Relaxed structures: Cr2B

A uniaxial stress strained Cr2B along [001]. Positive strain is tensile. The atoms and the rest of the lattice relaxed, so that the only stress is the imposed one.

Cr2B (I4/mcm), relaxed in revTPSS (VASP):
{"group": "I4/mcm", "cell": {"a": 5.085, "c": 4.231}, "sites": [["B", "4a", 0, 0, 0.25], ["Cr", "8h", 0.1651, 0.3349, 0.5]]}

Cr2B (I4/mcm), -1% uniaxial strain along [001], relaxed in r2SCAN (VASP):
{"group": "I4/mcm", "cell": {"a": 5.121, "c": 4.195}, "sites": [["B", "4a", 0, 0, 0.25], ["Cr", "8h", 0.1655, 0.3345, 0.5]]}

Cr2B (I4/mcm), -1% uniaxial strain along [001], relaxed in PBEsol (VASP):
{"group": "I4/mcm", "cell": {"a": 5.098, "c": 4.191}, "sites": [["B", "4a", 0, 0, 0.25], ["Cr", "8h", 0.1652, 0.3348, 0.5]]}

Cr2B (I4/mcm), -1% uniaxial strain along [001], relaxed in HSE06 (our DFT code):
{"group": "I4/mcm", "cell": {"a": 5.089, "c": 4.174}, "sites": [["B", "4a", 0, 0, 0.25], ["Cr", "8h", 0.1674, 0.3326, 0.5]]}

Cr2B (I4/mcm), +1% uniaxial strain along [001], relaxed in r2SCAN (VASP):
{"group": "I4/mcm", "cell": {"a": 5.092, "c": 4.28}, "sites": [["B", "4a", 0, 0, 0.25], ["Cr", "8h", 0.1654, 0.3346, 0.5]]}

Cr2B (I4/mcm), +1% uniaxial strain along [001], relaxed in PBEsol (VASP):
{"group": "I4/mcm", "cell": {"a": 5.07, "c": 4.276}, "sites": [["B", "4a", 0, 0, 0.25], ["Cr", "8h", 0.1652, 0.3348, 0.5]]}

Cr2B (I4/mcm), +1% uniaxial strain along [001], relaxed in HSE06 (our DFT code):
{"group": "I4/mcm", "cell": {"a": 5.061, "c": 4.258}, "sites": [["B", "4a", 0, 0, 0.25], ["Cr", "8h", 0.1672, 0.3328, 0.5]]}

Cr2B (I4/mcm), +2% uniaxial strain along [001], relaxed in r2SCAN (VASP):
{"group": "I4/mcm", "cell": {"a": 5.078, "c": 4.322}, "sites": [["B", "4a", 0, 0, 0.25], ["Cr", "8h", 0.1653, 0.3347, 0.5]]}

Cr2B (I4/mcm), +2% uniaxial strain along [001], relaxed in PBEsol (VASP):
{"group": "I4/mcm", "cell": {"a": 5.056, "c": 4.318}, "sites": [["B", "4a", 0, 0, 0.25], ["Cr", "8h", 0.1652, 0.3348, 0.5]]}

Cr2B (I4/mcm), +2% uniaxial strain along [001], relaxed in WC (GPAW):
{"group": "I4/mcm", "cell": {"a": 5.07, "c": 4.326}, "sites": [["B", "4a", 0, 0, 0.25], ["Cr", "8h", 0.1657, 0.3343, 0.5]]}

Cr2B (I4/mcm), +2% uniaxial strain along [001], relaxed in revTPSS (VASP):
{"group": "I4/mcm", "cell": {"a": 5.058, "c": 4.316}, "sites": [["B", "4a", 0, 0, 0.25], ["Cr", "8h", 0.1651, 0.3349, 0.5]]}

Cr2B (I4/mcm), +2% uniaxial strain along [001], relaxed in HSE06 (our DFT code):
{"group": "I4/mcm", "cell": {"a": 5.047, "c": 4.3}, "sites": [["B", "4a", 0, 0, 0.25], ["Cr", "8h", 0.1671, 0.3329, 0.5]]}

Cr2B (I4/mcm), +2% uniaxial strain along [001], relaxed in LDA (CP2K):
{"group": "I4/mcm", "cell": {"a": 5.009, "c": 4.283}, "sites": [["B", "4a", 0, 0, 0.25], ["Cr", "8h", 0.1653, 0.3347, 0.5]]}

Cr2B (I4/mcm), +2% uniaxial strain along [001], other dimensions held, relaxed in r2SCAN (VASP):
{"group": "I4/mcm", "cell": {"a": 5.106, "c": 4.322}, "sites": [["B", "4a", 0, 0, 0.25], ["Cr", "8h", 0.1656, 0.3344, 0.5]]}

Cr2B (I4/mcm), +2% uniaxial strain along [001], other dimensions held, relaxed in PBEsol (VASP):
{"group": "I4/mcm", "cell": {"a": 5.083, "c": 4.318}, "sites": [["B", "4a", 0, 0, 0.25], ["Cr", "8h", 0.1654, 0.3346, 0.5]]}

Cr2B (I4/mcm), +2% uniaxial strain along [001], other dimensions held, relaxed in HSE06 (our DFT code):
{"group": "I4/mcm", "cell": {"a": 5.075, "c": 4.3}, "sites": [["B", "4a", 0, 0, 0.25], ["Cr", "8h", 0.1673, 0.3327, 0.5]]}
